Relaxed structures: K2O

Films of K2O with (0001) faces were cut to different thicknesses. Each has the bulk's composition, and bare surfaces. The in-plane lattice was held at the bulk's, and all atoms relaxed.

The (0001) surface of K2O (P-3), 4.5 Å film, relaxed in PBE (GPAW):
9
Lattice="7.0409 0 0 -3.5204 6.0976 0 0 0 15.228" pbc="T T F"
K 2.347 0 6.428
K -1.173 2.033 6.428
K 2.347 4.065 6.428
O 0 0 7.614
O 3.52 2.033 7.614
O 0 4.065 7.614
K 4.694 0 8.8
K 1.173 2.033 8.8
K -2.347 4.065 8.8

The (0001) surface of K2O (P-3), 9.1 Å film, relaxed in PBE (GPAW):
18
Lattice="7.0409 0 0 -3.5204 6.0976 0 0 0 19.755" pbc="T T F"
K 2.347 0 5.402
K -1.174 2.033 5.402
K 2.347 4.065 5.402
O 0 0 6.583
O 3.52 2.033 6.583
O 0 4.065 6.583
K 4.694 0 7.779
K 1.173 2.033 7.779
K -2.347 4.065 7.779
K 2.347 0 11.976
K -1.173 2.033 11.976
K 2.347 4.065 11.976
O 0 0 13.172
O 3.52 2.033 13.172
O 0 4.065 13.172
K 4.694 0 14.353
K 1.173 2.033 14.353
K -2.347 4.065 14.353

The (0001) surface of K2O (P-3), 13.6 Å film, relaxed in PBE (GPAW):
27
Lattice="7.0409 0 0 -3.5204 6.0976 0 0 0 24.2819" pbc="T T F"
K -1.171 2.035 4.398
K 2.344 4.066 4.398
K -1.173 6.094 4.398
O 0 0 5.58
O 3.52 2.033 5.574
O 0 4.065 5.586
K 4.694 0.002 6.775
K 1.175 2.031 6.775
K 4.692 4.064 6.775
K 2.347 0.001 10.951
K -1.174 2.032 10.951
K 2.348 4.065 10.951
O 0 0 12.141
O 3.52 2.033 12.139
O 0 4.065 12.143
K 4.694 -0.001 13.331
K 1.173 2.032 13.331
K -2.347 4.066 13.331
K -1.171 2.034 17.507
K 2.345 4.066 17.507
K -1.174 6.095 17.507
O 0 0 18.702
O 3.52 2.033 18.696
O 0 4.065 18.708
K 4.693 0.003 19.884
K 1.177 2.032 19.884
K 4.692 4.063 19.884

The (0001) surface of K2O (P-3), 18.1 Å film, relaxed in PBE (GPAW):
36
Lattice="7.0409 0 0 -3.5204 6.0976 0 0 0 28.8089" pbc="T T F"
K -1.042 2.111 6.263
K 2.214 4.14 6.263
K -1.171 5.945 6.263
O 3.52 2.033 6.902
O 0 0 7.274
O 0 4.065 8.441
K 4.714 0.319 8.609
K 1.44 1.856 8.609
K 4.408 3.923 8.609
K -0.877 2.25 11.023
K 2.01 4.213 11.023
K -1.133 5.732 11.023
O 3.52 2.033 11.229
O 0 0 12.041
K 4.686 0.4 13.224
K 1.524 1.839 13.224
K 4.351 3.858 13.224
O 0 4.065 13.15
K -0.831 2.239 15.584
K 1.996 4.259 15.584
K -1.166 5.697 15.584
O 3.52 2.033 15.658
O 0 0 16.768
O 0 4.065 17.58
K 4.654 0.366 17.786
K 1.51 1.885 17.786
K 4.397 3.847 17.786
K -0.888 2.175 20.2
K 2.081 4.241 20.2
K -1.193 5.779 20.2
O 3.52 2.033 20.368
O 0 0 21.535
O 0 4.065 21.907
K 4.692 0.153 22.546
K 1.307 1.958 22.546
K 4.563 3.987 22.546
